Relaxed structures: Hg2As3Br

In Hg2As3Br, one Hg atom in 12 was replaced by Al, Zn or Ga. All runs used one cell of 36 atoms, in which the atoms and the lattice relaxed.

Hg2As3Br (C2/c), relaxed in r2SCAN:
{"group": "C2/c", "cell": {"a": 8.183, "b": 9.374, "c": 8.262, "beta": 98.58}, "sites": [["As", "4e", 0, 0.2959, 0.75], ["As", "8f", 0.1278, 0.439, 0.9828], ["Br", "4e", 0, 0.1345, 0.25], ["Hg", "8f", 0.2221, 0.1321, 0.6559]]}

Hg2As3Br (C2/c), relaxed in PBEsol:
{"group": "C2/c", "cell": {"a": 8.109, "b": 9.296, "c": 8.11, "beta": 99.61}, "sites": [["As", "4e", 0, 0.2934, 0.25], ["As", "8f", 0.1305, 0.439, 0.4882], ["Br", "4e", 0, 0.1366, 0.75], ["Hg", "8f", 0.2243, 0.1326, 0.1563]]}

Al substituting for Hg in Hg2As3Br (C2/c), 1 in 12, relaxed in r2SCAN:
36
Lattice="0.0588 -9.399 0.0495 -2.8315 -4.6396 -8.1247 9.5303 -0.0171 -8.1803" pbc="T T T"
As 6.368 -7.393 -14.286
Hg 4.323 -5.957 -13.552
Br 6.623 -3.404 -13.304
As 7.152 -8.722 -12.387
As 3.033 -13.525 -12.306
As 5.062 -9.936 -12.034
Al 7.553 -3.607 -11.004
Hg 3.581 -8.143 -10.931
Br 6.08 -5.523 -10.303
Br 1.62 -10.606 -10.195
As 1.63 -6.585 -10.167
As 5.794 -11.334 -10.137
Hg 7.945 -8.174 -9.505
Hg -0.285 -8.161 -9.365
Hg 3.688 -3.322 -9.431
As 6.535 -9.922 -8.274
As 2.367 -5.189 -8.276
As -1.734 -9.961 -8.232
As 4.404 -8.774 -8
As 8.483 -4.208 -8.032
As 0.2 -4.103 -7.997
Hg 2.997 -10.617 -6.877
Hg 7.038 -5.922 -6.804
Hg -1.072 -5.934 -6.711
Br 1.076 -8.065 -6.217
Br 5.158 -3.472 -6.162
As 5.113 -7.468 -6.052
As 0.97 -2.706 -6.117
Hg -0.845 -10.377 -5.44
Hg 3.148 -5.895 -5.329
As 1.745 -4.078 -4.195
As 3.67 -0.63 -3.974
As -0.367 -5.255 -3.862
Hg 2.397 -8.176 -2.77
Br -0.278 -1.781 -2.377
As 0.409 -6.678 -2.043

Al substituting for Hg in Hg2As3Br (C2/c), 1 in 12, relaxed in PBEsol:
36
Lattice="0.0414 -9.3302 0.0365 -2.7427 -4.6205 -7.9041 9.5325 -0.0101 -8.067" pbc="T T T"
As 6.429 -7.318 -14.06
Hg 4.411 -5.902 -13.292
Br 6.679 -3.361 -13.019
As 7.189 -8.667 -12.157
As 3.141 -13.433 -12.001
As 5.109 -9.908 -11.855
Hg 3.649 -8.124 -10.737
Al 7.636 -3.588 -10.659
Br 6.071 -5.555 -10.142
Br 1.683 -10.549 -9.967
As 5.841 -11.269 -9.921
As 1.727 -6.575 -9.939
Hg 7.915 -8.069 -9.378
Hg 3.748 -3.307 -9.233
Hg -0.209 -8.092 -9.146
As 6.543 -9.795 -8.096
As 2.449 -5.164 -8.054
As -1.648 -9.889 -8.023
As 8.451 -4.195 -8.015
As 4.376 -8.705 -7.887
As 0.26 -4.104 -7.849
Hg 6.999 -5.873 -6.761
Hg 3.031 -10.563 -6.746
Hg -0.98 -5.916 -6.524
Br 1.108 -8.015 -6.059
Br 5.169 -3.431 -6.044
As 1.006 -2.674 -5.989
As 5.093 -7.384 -5.949
Hg -0.835 -10.336 -5.303
Hg 3.132 -5.844 -5.232
As 1.762 -4.035 -4.067
As 3.694 -0.619 -3.954
As -0.367 -5.199 -3.786
Hg 2.438 -8.116 -2.725
Br -0.208 -1.717 -2.272
As 0.428 -6.673 -2.021

Zn substituting for Hg in Hg2As3Br (C2/c), 1 in 12, relaxed in r2SCAN:
36
Lattice="-0.004 -9.3652 0.0036 -2.8364 -4.6808 -8.1176 9.3916 0.0072 -8.1328" pbc="T T T"
Br 6.217 -12.761 -14.241
As 6.229 -7.425 -14.245
Hg 4.281 -5.899 -13.497
As 6.982 -8.804 -12.372
As 2.9 -13.46 -12.333
As 4.892 -10.007 -12.039
Hg 3.513 -8.163 -10.93
Zn 7.939 -3.25 -10.412
As 5.768 -11.356 -10.166
Br 1.538 -10.653 -10.162
As 1.581 -6.599 -10.166
Br 5.668 -5.915 -10.214
Hg -0.305 -8.175 -9.377
Hg 7.731 -8.085 -9.401
Hg 3.803 -3.465 -9.395
As -1.75 -9.984 -8.291
As 6.357 -9.92 -8.276
As 2.327 -5.238 -8.279
As 4.221 -8.796 -8.013
As 8.35 -4.163 -7.999
As 0.176 -4.125 -8.003
Hg 2.834 -10.61 -6.886
Hg 6.858 -5.923 -6.887
Hg -1.177 -5.903 -6.766
Br 0.903 -8.1 -6.108
As 4.937 -7.443 -6.105
Br 4.996 -3.442 -6.077
As 0.912 -2.767 -6.114
Hg -1.055 -10.626 -5.398
Hg 2.98 -5.915 -5.344
As 1.622 -4.091 -4.192
As 3.612 -0.577 -3.934
As -0.606 -5.034 -3.794
Hg 2.239 -8.077 -2.833
As 0.26 -6.572 -2.098
Br 0.191 -1.377 -2.094

Zn substituting for Hg in Hg2As3Br (C2/c), 1 in 12, relaxed in PBEsol:
36
Lattice="-0.008 -9.291 0.0083 -2.7499 -4.6407 -7.9303 9.3644 0.0152 -8.0404" pbc="T T T"
Br 6.269 -12.632 -13.953
As 6.282 -7.334 -13.996
Hg 4.324 -5.855 -13.252
As 2.973 -13.351 -12.055
As 7.021 -8.72 -12.123
As 4.918 -9.916 -11.874
Hg 3.569 -8.081 -10.741
Zn 7.931 -3.208 -10.301
Br 5.689 -5.877 -10.059
As 5.782 -11.28 -10.008
Br 1.602 -10.579 -9.963
As 1.636 -6.56 -9.973
Hg 7.709 -8.011 -9.271
Hg -0.249 -8.104 -9.184
Hg 3.821 -3.432 -9.239
As -1.658 -9.906 -8.071
As 6.371 -9.838 -8.117
As 2.375 -5.188 -8.088
As 4.224 -8.721 -7.922
As 0.211 -4.087 -7.883
As 8.317 -4.127 -7.924
Hg 2.88 -10.531 -6.763
Hg 6.872 -5.882 -6.779
Hg -1.09 -5.851 -6.588
Br 0.939 -8.019 -6.003
As 4.935 -7.362 -6.014
Br 4.99 -3.393 -5.99
As 0.952 -2.72 -5.999
Hg -1.016 -10.537 -5.27
Hg 2.973 -5.873 -5.257
As 1.643 -4.06 -4.077
As 3.587 -0.566 -3.925
As -0.602 -4.991 -3.76
Hg 2.255 -7.995 -2.786
As 0.262 -6.536 -2.063
Br 0.219 -1.371 -2.05

Ga substituting for Hg in Hg2As3Br (C2/c), 1 in 12, relaxed in r2SCAN:
36
Lattice="-0.0348 -9.4005 -0.0141 -2.8429 -4.7227 -8.1701 9.407 0.023 -8.1925" pbc="T T T"
Br 6.213 -12.786 -14.27
As 6.261 -7.409 -14.319
Hg 4.318 -5.913 -13.507
As 2.837 -13.527 -12.415
As 7.014 -8.802 -12.446
As 4.909 -10.001 -12.167
Hg 3.504 -8.202 -11.012
Ga 7.882 -3.345 -10.402
Br 1.51 -10.696 -10.305
Br 5.703 -5.876 -10.347
As 5.705 -11.367 -10.244
As 1.569 -6.646 -10.228
Hg 7.682 -8.089 -9.505
Hg 3.765 -3.484 -9.486
Hg -0.286 -8.252 -9.416
As -1.779 -10.048 -8.367
As 6.363 -9.952 -8.341
As 2.316 -5.265 -8.345
As 4.201 -8.859 -8.086
As 0.177 -4.123 -8.077
As 8.338 -4.192 -8.019
Hg 2.839 -10.691 -6.956
Hg 6.843 -6.024 -6.994
Hg -1.188 -5.883 -6.814
Br 0.89 -8.137 -6.202
As 4.897 -7.493 -6.165
As 0.912 -2.774 -6.174
Br 5.011 -3.452 -6.138
Hg -1.057 -10.624 -5.47
Hg 2.962 -5.935 -5.405
As 1.628 -4.093 -4.241
As 3.599 -0.59 -3.96
As -0.598 -5.074 -3.848
Hg 2.222 -8.111 -2.871
As 0.242 -6.611 -2.116
Br 0.125 -1.476 -2.124

Ga substituting for Hg in Hg2As3Br (C2/c), 1 in 12, relaxed in PBEsol:
36
Lattice="-0.0221 -9.3254 0.0186 -2.7309 -4.6534 -7.9511 9.3998 0.0386 -8.1086" pbc="T T T"
As 6.337 -7.291 -14.07
Br 6.355 -12.652 -13.851
Hg 4.355 -5.851 -13.289
As 7.106 -8.671 -12.189
As 2.959 -13.397 -12.089
As 4.988 -9.859 -11.973
Hg 3.605 -8.069 -10.801
Ga 7.865 -3.331 -10.3
Br 5.796 -5.773 -10.155
As 5.752 -11.259 -10.057
Br 1.614 -10.59 -10.075
As 1.659 -6.573 -10.01
Hg 7.699 -7.981 -9.332
Hg 3.795 -3.408 -9.313
Hg -0.191 -8.151 -9.204
As 6.413 -9.837 -8.152
As -1.615 -9.944 -8.098
As 2.396 -5.185 -8.127
As 4.232 -8.765 -7.97
As 8.351 -4.182 -7.921
As 0.238 -4.061 -7.935
Hg 2.923 -10.604 -6.804
Hg 6.926 -5.975 -6.763
Hg -1.104 -5.836 -6.699
Br 0.951 -8.027 -6.069
Br 5.03 -3.394 -6.065
As 4.923 -7.396 -6.044
As 0.971 -2.71 -6.026
Hg -0.976 -10.507 -5.293
Hg 2.974 -5.878 -5.29
As 1.657 -4.055 -4.095
As 3.578 -0.581 -3.959
As -0.572 -5.05 -3.804
Hg 2.251 -8.04 -2.8
As 0.268 -6.575 -2.055
Br 0.133 -1.467 -2.061
